Relaxed structures: Nb3Ge2

In Nb3Ge2, every Ge atom was replaced by Sn or Pb. Each began in the structure of Nb3Ge2, and the atoms and the lattice relaxed within its symmetry.

Nb3Ge2 (P4/mbm), relaxed in PBEsol (VASP):
{"group": "P4/mbm", "cell": {"a": 6.819, "c": 3.523}, "sites": [["Ge", "4g", 0.1334, 0.3666, 0], ["Nb", "2a", 0, 0, 0], ["Nb", "4h", 0.1675, 0.6675, 0.5]]}

Nb3Sn2 (P4/mbm), unstable to distortion according to a learned potential, relaxed in PBEsol (VASP):
{"group": "P4/mbm", "cell": {"a": 7.292, "c": 3.641}, "sites": [["Nb", "2a", 0, 0, 0], ["Nb", "4h", 0.1606, 0.6606, 0.5], ["Sn", "4g", 0.1403, 0.3597, 0]]}

Nb3Pb2 (P4/mbm), unstable to distortion according to a learned potential, relaxed in PBEsol (VASP):
{"group": "P4/mbm", "cell": {"a": 7.508, "c": 3.62}, "sites": [["Nb", "2a", 0, 0, 0], ["Nb", "4h", 0.1495, 0.6495, 0.5], ["Pb", "4g", 0.1492, 0.3508, 0]]}
